Crystal record: TiTa2VC4 (I-4m2)

TiTa2VC4 was built from ZrTa2VC4 (I-4m2; itself made from TaC by substitution) by replacing Zr by Ti.

Method
The geometry is from r2SCAN (our DFT code, 500 eV cutoff) under symmetry constraints. Values from PBEsol (our DFT code) and the machine-learned potential PET-OMat-S follow a separate relaxation.

Computing times, on virtual CPUs of a shared Intel Xeon (Granite Rapids) server
Method | k-points | One run
r2SCAN (our DFT code) | 11×11×11 | 2.5 min on 1 CPU
r2SCAN (GPAW) | 11×11×11 | not given
PBEsol (our DFT code) | 11×11×11 | 2.1 min on 1 CPU
r2SCAN+SOC (our DFT code) | 11×11×11 | 11 min on 1 CPU
PET-OMat-S | n/a | under 1 s on 1 CPU
One run is the wall time to compute the 8-atom cell from scratch, at fixed geometry with those k-points, plus any analysis of its bands, orbitals and charges, which differs between methods.

The density of states is a broadened average over interpolated bands, and can be 20% or more from the value at the Fermi level itself. The formation energy's elemental references include diamond-cubic C.

Structure
The crystal is tetragonal (I-4m2). Its primitive cell in POSCAR format:
TiTa2VC4
1.0
-2.1859 2.1859 4.3518
2.1859 -2.1859 4.3518
2.1859 2.1859 -4.3518
C V Ti Ta
4 1 1 2
Direct
0.2479 0.2479 0
0.9976 0.4976 0.5
0.7521 0.7521 0
0.5024 0.0024 0.5
0 0 0
0.75 0.25 0.5
0.5 0.5 0
0.25 0.75 0.5

Properties
Property | r2SCAN | PBEsol | PET-OMat-S
Formation energy (eV/atom) | −0.790 | −0.711 | −0.670
Volume per atom (Å³) | 10.40 | 10.21 | 10.50
Bulk modulus (GPa) | n/a | 317 | 281
Density of states at E_F (states/eV per atom) | 0.38 | 0.39 | n/a
Shear modulus (GPa) | n/a | 224 | 179
Debye temperature from elasticity (K) | n/a | 706 | 635
Highest phonon at Γ (cm⁻¹) | n/a | 674 | 647

It has no band gap in r2SCAN, and the states at the Fermi level are mainly V d and Ta d.

Stability
At 0 K, PET-OMat-S finds it unstable, with imaginary vibration in a supercell of 64 atoms (down to 89i cm⁻¹).